Crystal record: CuAgP2O4 (P1)

This crystal was derived from CuAsO2 (C2) by replacing 50% of the Cu by Ag in an ordered pattern, then replacing As by P.

Method
We optimised the atoms and lattice with plane-wave r2SCAN in VASP. We then ran G0W0@PBEsol (VASP) on the result. For comparison we relaxed it with PBEsol (VASP).

Computing times, on virtual CPUs of a shared Intel Xeon server
Method | k-points | One run
r2SCAN (VASP) | 7×7×5 | not given
r2SCAN (GPAW) | 7×7×5 | 12 min on 8 CPUs
PBEsol (VASP) | 7×7×5 | not given
G0W0@PBEsol (VASP) | 4×4×3 | not given
evGW0@PBEsol (VASP) | 3×3×2 | not given
One run is the wall time to compute the 8-atom cell from scratch, at fixed geometry with those k-points, plus any analysis of its bands, orbitals and charges, which differs between methods.

An atom moved by 1.1 Å as the cell relaxed, so its bonds may not be those that it was built with. The G0W0@PBEsol gap is rough, as its basis and k-mesh aren't fully converged. The formation energy's elemental references include orthorhombic P.

Structure
The crystal is triclinic (P1). Its primitive cell in extended XYZ format, in Å:
8
Lattice="4.659 -2.0029 -0.0865 4.8337 2.3036 -0.2321 -2.685 -0.2662 5.8963" pbc="T T T"
O 6.559 -0.344 1.848
O 0.295 -0.988 3.886
O 0.298 0.733 5.631
O 6.489 1.199 -0.099
Ag 4.636 -1.221 1.546
Cu 2.084 -1.666 4.027
P -0.688 -0.313 4.831
P 7.455 0.175 0.727

Cu has 2 O at 1.92 to 2.21 and 1 P at 2.12 Å.

Stability
At 0 K, the machine-learned potential MACE-MPA-0 finds a vibration that is very soft or unstable.

Properties
Band gap (eV): r2SCAN gives 2.90, G0W0@PBEsol gives 4.08, PBEsol gives 2.42
Formation energy (eV/atom): r2SCAN gives −1.403, PBEsol gives −1.303
Volume per atom (Å³): r2SCAN gives 14.80, PBEsol gives 14.68
Harmonic-mean electron mass (m_e): r2SCAN gives 1.606, PBEsol gives 1.569

In r2SCAN the gap is indirect. The self-consistent evGW0@PBEsol in the program VASP gives a band gap of 4.45 eV. The hybrid HSE06 in the program VASP has no result, as it relaxes the crystal to another structure.